Relaxed structures: TaIr

The amount of W in TaIr was varied, by putting it in place of one Ir atom (site 1 of 2) in cells of 24 and 12 atoms. In each cell the atoms and the lattice relaxed.

TaIr (Pmma), relaxed in HISS:
{"group": "Pmma", "cell": {"a": 13.833, "b": 2.829, "c": 4.803}, "sites": [["Ir", "2f", 0.25, 0.5, 0.5544], ["Ir", "4j", 0.0813, 0.5, 0.185], ["Ta", "2e", 0.25, 0, 0.0692], ["Ta", "4i", 0.0865, 0, 0.6832]]}

W substituting for Ir (site 1 of 2) in TaIr (Pmma), 8.33% W, relaxed in r2SCAN:
{"group": "Amm2", "cell": {"a": 13.74, "b": 5.833, "c": 9.587}, "sites": [["Ir", "2a", 0, 0, 0.5279], ["Ir", "2b", 0.5, 0, 0.4754], ["Ir", "2b", 0.5, 0, 0.9775], ["Ir", "4c", 0.1636, 0, 0.3285], ["Ir", "4c", 0.1672, 0, 0.8377], ["Ir", "4c", 0.3308, 0, 0.1564], ["Ir", "4c", 0.3321, 0, 0.6585], ["Ta", "4d", 0, 0.2421, 0.8003], ["Ta", "4e", 0.5, 0.25, 0.2201], ["Ta", "8f", 0.1686, 0.2445, 0.583], ["Ta", "8f", 0.3378, 0.2483, 0.4056], ["W", "2a", 0, 0, 0.0618]]}

W substituting for Ir (site 1 of 2) in TaIr (Pmma), 8.33% W, relaxed in PBEsol:
{"group": "Amm2", "cell": {"a": 13.697, "b": 5.782, "c": 9.562}, "sites": [["Ir", "2a", 0, 0, 0.5263], ["Ir", "2b", 0.5, 0, 0.4767], ["Ir", "2b", 0.5, 0, 0.9781], ["Ir", "4c", 0.1646, 0, 0.33], ["Ir", "4c", 0.1679, 0, 0.8372], ["Ir", "4c", 0.3314, 0, 0.1576], ["Ir", "4c", 0.3323, 0, 0.6588], ["Ta", "4d", 0, 0.2425, 0.7957], ["Ta", "4e", 0.5, 0.25, 0.2222], ["Ta", "8f", 0.1686, 0.2448, 0.583], ["Ta", "8f", 0.3373, 0.2486, 0.407], ["W", "2a", 0, 0, 0.0561]]}

W substituting for Ir (site 1 of 2) in TaIr (Pmma), 8.33% W, relaxed in HSE06:
{"group": "Amm2", "cell": {"a": 13.667, "b": 5.846, "c": 9.576}, "sites": [["Ir", "2a", 0, 0, 0.5263], ["Ir", "2b", 0.5, 0, 0.4765], ["Ir", "2b", 0.5, 0, 0.9794], ["Ir", "4c", 0.1624, 0, 0.3268], ["Ir", "4c", 0.1661, 0, 0.837], ["Ir", "4c", 0.3298, 0, 0.1564], ["Ir", "4c", 0.3316, 0, 0.6593], ["Ta", "4d", 0, 0.242, 0.8021], ["Ta", "4e", 0.5, 0.2497, 0.7198], ["Ta", "8f", 0.169, 0.2442, 0.5821], ["Ta", "8f", 0.339, 0.248, 0.4054], ["W", "2a", 0, 0, 0.065]]}

W substituting for Ir (site 1 of 2) in TaIr (Pmma), 8.33% W, relaxed in HISS:
{"group": "Amm2", "cell": {"a": 13.587, "b": 5.862, "c": 9.548}, "sites": [["Ir", "2a", 0, 0, 0.5274], ["Ir", "2b", 0.5, 0, 0.4766], ["Ir", "2b", 0.5, 0, 0.9797], ["Ir", "4c", 0.1609, 0, 0.3249], ["Ir", "4c", 0.1653, 0, 0.8366], ["Ir", "4c", 0.3296, 0, 0.1563], ["Ir", "4c", 0.3314, 0, 0.659], ["Ta", "4d", 0, 0.2416, 0.8045], ["Ta", "4e", 0.5, 0.2495, 0.7195], ["Ta", "8f", 0.1693, 0.2441, 0.5818], ["Ta", "8f", 0.3391, 0.2481, 0.4052], ["W", "2a", 0, 0, 0.0664]]}

W substituting for Ir (site 1 of 2) in TaIr (Pmma), 16.7% W, relaxed in r2SCAN:
12
Lattice="0 2.9451 0 0 0 4.7637 13.7672 0 0" pbc="T T T"
Ta 3.442 0 0.693
Ir 1.206 1.473 0.733
Ir 5.678 1.473 0.733
Ta 8.093 0 1.423
Ta 12.558 0 1.423
Ir 10.325 1.473 2.114
Ta 1.053 0 3.131
Ta 5.831 0 3.131
W 3.442 1.473 3.075
Ir 8.017 1.473 3.84
Ir 12.634 1.473 3.84
Ta 10.325 0 4.445

W substituting for Ir (site 1 of 2) in TaIr (Pmma), 16.7% W, relaxed in PBEsol:
12
Lattice="0 2.9201 0 0 0 4.7496 13.7261 0 0" pbc="T T T"
Ta 3.432 0 0.684
Ir 1.183 1.46 0.734
Ir 5.68 1.46 0.734
Ta 8.064 0 1.423
Ta 12.525 0 1.423
Ir 10.295 1.46 2.111
Ta 1.056 0 3.118
Ta 5.807 0 3.118
W 3.432 1.46 3.059
Ir 7.996 1.46 3.827
Ir 12.593 1.46 3.827
Ta 10.295 0 4.44

W substituting for Ir (site 1 of 2) in TaIr (Pmma), 16.7% W, relaxed in HSE06:
12
Lattice="0 2.948 0 0 0 4.7543 13.7185 0 0" pbc="T T T"
Ta 3.43 0 0.694
Ir 1.217 1.474 0.722
Ir 5.642 1.474 0.722
Ta 8.076 0 1.421
Ta 12.501 0 1.421
Ir 10.289 1.474 2.121
Ta 1.043 0 3.122
Ta 5.817 0 3.122
W 3.43 1.474 3.071
Ir 7.983 1.474 3.837
Ir 12.594 1.474 3.837
Ta 10.289 0 4.437

W substituting for Ir (site 1 of 2) in TaIr (Pmma), 16.7% W, relaxed in HISS:
12
Lattice="0 2.9477 0 0 0 4.737 13.6818 0 0" pbc="T T T"
Ta 3.42 0 0.695
Ir 1.221 1.474 0.716
Ir 5.62 1.474 0.716
Ta 8.058 0 1.415
Ta 12.464 0 1.415
Ir 10.261 1.474 2.114
Ta 1.037 0 3.113
Ta 5.804 0 3.113
W 3.42 1.474 3.064
Ir 7.964 1.474 3.825
Ir 12.559 1.474 3.825
Ta 10.261 0 4.412
